ScNi6Si6 (P6/mmm)

The starting structure is that of ScFe6Ge6 (P6/mmm), with Fe replaced by Ni, and Ge replaced by Si.

VASP relaxed the atoms and the lattice in PBE, with PBE PAW potentials (Si, Sc_sv, Ni_pv), a 520 eV cutoff, Gaussian smearing of 0.1 eV and 6×6×4 k-points along the computed cell's own vectors. The spins are collinear and spin–orbit coupling is left out, so no moment has an orbital part. An atom's moment is the part within a sphere round it, so the atoms' moments needn't add up to the cell's.

Computing times, on virtual CPUs of a shared server
Method | k-points | Work | Runs | Total CPU time
PBE (VASP) | 6×6×4 | 1 cell of 13 atoms, relaxed | 5 | 1.9 h
A total includes any relaxation, mostly from another method's geometry, and further runs for band edges, spin states, other properties or references, whose cells and meshes can differ.

The PBE formation energy is against the pure elements, each relaxed by the same method, and has no fitted corrections. In a test on known compounds, such values lay typically 0.05 eV per atom from measured enthalpies, and over 0.18 in one case of ten. It doesn't show whether the crystal is stable against other compounds.

The crystal is hexagonal (P6/mmm). Its 13-atom cell in POSCAR format:
ScNi6Si6
1.0
4.9342 0 0
-2.4671 4.2731 0
0 0 7.59
Si Sc Ni
6 1 6
Direct
0.3333 0.6667 0.5
0.6667 0.3333 0.5
0.3333 0.6667 0
0.6667 0.3333 0
0 0 0.6549
0 0 0.3451
0 0 0
0.5 0 0.2502
0.5 0.5 0.2502
0 0.5 0.2502
0.5 0 0.7498
0.5 0.5 0.7498
0 0.5 0.7498

Spin moments in μB, in the same order of atoms:
PBE: 0.00 0.00 0.00 0.00 0.00 0.00 0.00 0.00 0.00 0.00 0.00 0.00 0.00

Net spin moment of the 13-atom cell: PBE gives 0.00 μB
Formation energy: PBE gives −0.569 eV/atom
Volume: PBE gives 12.31 Å³ per atom

In PBE the state given has no atom with a moment of 0.1 μB or more, and no gap or one of under 0.1 eV. Its spins started with sizes of 1.5 μB on Ni. The crystal was first relaxed from a start with parallel spins, and two other patterns of signs were then tried at that geometry. Both ended with much the same moments as the first. An order that wasn't tried may lie lower. The relaxation kept the symmetry of the atoms and their starting spins. Any distortions of under 0.02 Å were then averaged out.